Relaxed structures: Ti2S3O

A uniaxial stress strained Ti2S3O along [010]. Positive strain is tensile. Indices refer to the conventional cell of the ordered crystal (Amm2). The atoms and the rest of the lattice relaxed, so that the only stress is the imposed one.

Ti2S3O (Amm2), -1.6% uniaxial strain along [010], relaxed in PBEsol (VASP):
{"group": "Amm2", "cell": {"a": 3.28, "b": 8.114, "c": 7.215}, "sites": [["O", "2b", 0.5, 0, 0.8078], ["S", "2b", 0.5, 0, 0.1924], ["S", "4d", 0, 0.2067, 0.5137], ["Ti", "2a", 0, 0, 0.9476], ["Ti", "2b", 0.5, 0, 0.5248]]}

Ti2S3O (Amm2), -0.8% uniaxial strain along [010], relaxed in PBEsol (VASP):
{"group": "Amm2", "cell": {"a": 3.267, "b": 8.18, "c": 7.227}, "sites": [["O", "2b", 0.5, 0, 0.8077], ["S", "2b", 0.5, 0, 0.1926], ["S", "4d", 0, 0.2065, 0.5127], ["Ti", "2a", 0, 0, 0.9489], ["Ti", "2b", 0.5, 0, 0.5254]]}

Ti2S3O (Amm2), +0.8% uniaxial strain along [010], relaxed in PBEsol (VASP):
{"group": "Amm2", "cell": {"a": 3.242, "b": 8.312, "c": 7.247}, "sites": [["O", "2b", 0.5, 0, 0.8074], ["S", "2b", 0.5, 0, 0.1929], ["S", "4d", 0, 0.2059, 0.5112], ["Ti", "2a", 0, 0, 0.9509], ["Ti", "2b", 0.5, 0, 0.5262]]}

Ti2S3O (Amm2), +1.6% uniaxial strain along [010], relaxed in PBEsol (VASP):
{"group": "Amm2", "cell": {"a": 3.231, "b": 8.378, "c": 7.255}, "sites": [["O", "2b", 0.5, 0, 0.8073], ["S", "2b", 0.5, 0, 0.193], ["S", "4d", 0, 0.2056, 0.5107], ["Ti", "2a", 0, 0, 0.9517], ["Ti", "2b", 0.5, 0, 0.5265]]}

Ti2S3O (Amm2), +1.6% uniaxial strain along [010], other dimensions held, relaxed in PBEsol (VASP):
{"group": "Amm2", "cell": {"a": 3.254, "b": 8.378, "c": 7.239}, "sites": [["O", "2b", 0.5, 0, 0.8079], ["S", "2b", 0.5, 0, 0.1925], ["S", "4d", 0, 0.2051, 0.5112], ["Ti", "2a", 0, 0, 0.9509], ["Ti", "2b", 0.5, 0, 0.5263]]}
